Computed properties of Cu4SiGeSe6 (Cm)

This crystal was built from Cu2GeSe3 (Imm2) by replacing 50% of the Ge by Si in an ordered pattern.

The geometry is from r2SCAN (our DFT code, 500 eV cutoff) under symmetry constraints. Values from PBEsol (our DFT code) and the machine-learned potential PET-OMat-S follow a separate relaxation.

Computing times, on virtual CPUs of a shared AMD EPYC server
Method | k-points | One run
r2SCAN (our DFT code) | 5×5×5 | 4.2 min on 1 CPU
PBEsol (our DFT code) | 5×5×5 | 2.9 min on 1 CPU
revTPSS (VASP) | 5×5×5 | not given
mBEEF (VASP) | 5×5×5 | not given
PET-OMat-S | n/a | under 1 s on 1 CPU
One run is the wall time to compute the 12-atom cell from scratch, at fixed geometry with those k-points, plus any analysis of its bands, orbitals and charges, which differs between methods.

Monoclinic, Cm (No. 8), with a = 6.792 Å, b = 11.636 Å, c = 6.792 Å, β = 108.8°
Cu 4b (0.003, 0.1653, 0.500), 4b (0.498, 0.1673, 0.999)
Si 2a (0.986, 0, 0.015)
Ge 2a (0.485, 0, 0.516)
Se 2a (0.357, 0, 0.120), 2a (0.880, 0, 0.644), 4b (0.372, 0.3365, 0.128), 4b (0.370, 0.1716, 0.630)

Si has 4 Se at 2.28 to 2.39 Å; Cu has 4 Se at 2.36 to 2.43 Å; Ge has 4 Se at 2.36 to 2.54 Å.

At 0 K, r2SCAN finds no imaginary vibration at the zone centre.

Property | r2SCAN | PBEsol | PET-OMat-S
Formation energy (eV/atom) | −0.322 | −0.250 | −0.263
Volume per atom (Å³) | 21.17 | 20.75 | 21.84
Bulk modulus (GPa) | n/a | 72 | 62
Shear modulus (GPa) | n/a | 28 | 25
Debye temperature from elasticity (K) | n/a | 274 | 262

It has no band gap in r2SCAN.